Relaxed structures: MgCdZnS3

One point defect at a time was put into MgCdZnS3: Zn vacancy; Mg-on-Zn antisite; H interstitial. The perfect cell has 24 atoms. Its lattice was held, and the atoms relaxed.

A neutral Zn vacancy in MgCdZnS3 (P3m1), 24-atom cell, spin-polarized, relaxed in PBEsol (VASP):
{"group": "P3m1", "cell": {"a": 7.92, "c": 9.789}, "sites": [["Cd", "1a", 0, 0, 0.6744], ["Cd", "3d", 0.5006, 0.0011, 0.6793], ["Mg", "1c", "2/3", "1/3", 0.3207], ["Mg", "3d", 0.171, 0.342, 0.3207], ["S", "1a", 0, 0, 0.9326], ["S", "1b", "1/3", "2/3", 0.2285], ["S", "1c", "2/3", "1/3", 0.5716], ["S", "3d", 0.1678, 0.3357, 0.5736], ["S", "3d", 0.331, 0.1655, 0.2434], ["S", "3d", 0.5103, 0.0205, 0.9323], ["Zn", "3d", 0.3335, 0.1667, 0.0068]]}

A neutral Mg-on-Zn antisite in MgCdZnS3 (P3m1), 24-atom cell, relaxed in PBEsol (VASP):
{"group": "P3m1", "cell": {"a": 7.92, "c": 9.789}, "sites": [["Cd", "1a", 0, 0, 0.6787], ["Cd", "3d", 0.5015, 0.003, 0.6727], ["Mg", "1b", "1/3", "2/3", 0.0023], ["Mg", "1c", "2/3", "1/3", 0.3202], ["Mg", "3d", 0.166, 0.332, 0.3275], ["S", "1a", 0, 0, 0.9344], ["S", "1b", "1/3", "2/3", 0.2494], ["S", "1c", "2/3", "1/3", 0.568], ["S", "3d", 0.1659, 0.3319, 0.5757], ["S", "3d", 0.3319, 0.166, 0.2405], ["S", "3d", 0.5053, 0.0105, 0.929], ["Zn", "3d", 0.334, 0.167, 0.0035]]}

A neutral H interstitial in MgCdZnS3 (P3m1), 24-atom cell, spin-polarized, relaxed in PBEsol (VASP):
25
Lattice="7.9201 0 0 -3.96 6.859 0 0 0 9.7887" pbc="T T T"
Zn 4.027 0.036 0.046
Zn 1.967 3.436 0.043
Zn 5.941 3.352 0.046
Zn 7.639 0.161 0.148
S 1.957 3.442 2.342
S 3.891 0.037 2.35
S 7.808 0.064 2.445
S 5.873 3.469 2.35
Mg -0.03 4.589 3.096
Mg 1.911 1.174 3.183
Mg 5.832 1.204 3.239
Mg 3.898 4.615 3.183
S 0.115 4.505 5.505
S 1.974 1.135 5.612
S 3.964 4.58 5.612
S 5.9 1.165 5.656
Cd -1.874 5.654 6.413
Cd -0.01 2.269 6.611
Cd 3.921 2.308 6.629
Cd 1.989 5.732 6.611
S -1.536 5.458 8.906
S -0.005 2.324 9.117
S 3.943 2.295 9.134
S 1.944 5.699 9.117
H -2.864 6.226 9.277
